SrPdZnSi2 (I-4m2)

This crystal was derived from SrPdZnGe2 (I-4m2; itself made from LaCu2Ge2 by substitution) by replacing Ge by Si.

How was it computed?
VASP relaxed the cell in PBE, with PBE PAW potentials (Si, Zn, Sr_sv, Pd), a 500 eV cutoff, Gaussian smearing of 0.1 eV. A copy was also relaxed with the machine-learned potential PET-OMAD-S.

Computing times, on virtual CPUs of a shared server
Method | k-points | One run
PBE (VASP) | 8×8×8 | 62 s on 1 CPU
PET-OMAD-S | n/a | under 1 s on 1 CPU
One run is the wall time to compute the 5-atom cell from scratch, at fixed geometry with those k-points, plus any analysis of its bands, orbitals and charges, which differs between methods.

The density of states is a broadened average over interpolated bands, and can be 20% or more from the value at the Fermi level itself.

Where are the atoms?
{"space_group": "I-4m2 (No. 119)", "abc_angstrom": [4.264, 4.264, 10.351], "angles": [90, 90, 90], "sites": [["Zn", "2d", 0.5, 0, 0.25], ["Si", "4e", 0, 0, 0.3828], ["Sr", "2a", 0, 0, 0], ["Pd", "2c", 0, 0.5, 0.25]]}

What is known of its stability?
At 0 K, PET-OMAD-S finds no imaginary vibration in a supercell of 40 atoms.

What does the calculation predict?
Formation energy (eV/atom): PBE gives −0.543, PET-OMAD-S gives −0.598
Volume per atom (Å³): PBE gives 18.82, PET-OMAD-S gives 18.04
Bulk modulus (GPa): PET-OMAD-S gives 89
Density of states at E_F (states/eV per atom): PBE gives 0.32

It has no band gap in PBE, and the states at the Fermi level are mainly Pd d and Si p.